Crystal record: Mo2GeSi3 (P4/mmm)

Mo2GeSi3 was built from W2GeSi3 (P4/mmm; itself made from WSi2 by substitution) by replacing W by Mo.

The geometry is from r2SCAN (our DFT code, 500 eV cutoff) under symmetry constraints. Values from the hybrid HSE06 (our DFT code) and PBEsol (our DFT code) follow a separate relaxation.

Computing times, on virtual CPUs of a shared AMD EPYC server
Method | k-points | One run
r2SCAN (our DFT code) | 8×8×5 | 49 s on 1 CPU
PBEsol (our DFT code) | 8×8×5 | 30 s on 1 CPU
SCAN (VASP) | 8×8×5 | not given
HSE06 (our DFT code) | 8×8×5 | 42 s on 8 CPUs
PBEsol+DMFT (w2dynamics) | 8×8×4 | not given
One run is the wall time to compute the 12-atom cell from scratch, at fixed geometry with those k-points, plus any analysis of its bands, orbitals and charges, which differs between methods. DMFT's k-points and times are for primitive cells, which can have fewer atoms, and one run covers its bands and all the iterations of its loop.

The resistivity is only the part that phonons cause in a perfect, ordered crystal, by the Boltzmann equation with harmonic phonons and no thermal expansion. In tests, half of 74 compounds measured 1.1 to 2 times r2SCAN's value, or 1.2 to 2.1 times PBEsol's, in part from their defects. A quarter measured more, carbides often several times as much, and a few about a third less than was computed. The mean over directions is the inverse of the mean conductivity, and is near a polycrystal's value. HSE06 tends to make a metal's bands too wide and its moments too large, so a GGA is often nearer to measurement.

The crystal is tetragonal (P4/mmm). Its primitive cell in extended XYZ format, in Å:
12
Lattice="4.5715 0 0 0 4.5715 0 0 0 7.9101" pbc="T T T"
Si 0 2.286 2.675
Si 0 2.286 5.235
Si 0 0 6.619
Si 0 0 1.291
Si 2.286 0 2.675
Si 2.286 0 5.235
Ge 2.286 2.286 6.584
Ge 2.286 2.286 1.326
Mo 0 2.286 0
Mo 0 0 3.955
Mo 2.286 2.286 3.955
Mo 2.286 0 0

At 0 K, r2SCAN finds no imaginary vibration in a supercell of 216 atoms.

Formation energy (eV/atom): r2SCAN gives −0.356, HSE06 gives −0.439, PBEsol gives −0.495
Volume per atom (Å³): r2SCAN gives 13.78, HSE06 gives 13.63, PBEsol gives 13.65
Resistivity from phonons at 300 K (mean over directions), in μΩ cm: r2SCAN gives 17.8, PBEsol gives 17.4
Bulk modulus (GPa): PBEsol gives 209

It has no band gap in r2SCAN, and the states at the Fermi level are mainly Mo d. It has none in HSE06 either. Dynamical mean-field theory (PBEsol+DMFT in w2dynamics; U = 3.2 eV and J = 0.53 eV on Mo d) describes the paramagnet at 600 K. Such results depend on U and J. The paramagnet is a Fermi liquid. It has a mass enhancement of 1.1 and no large unscreened d moment.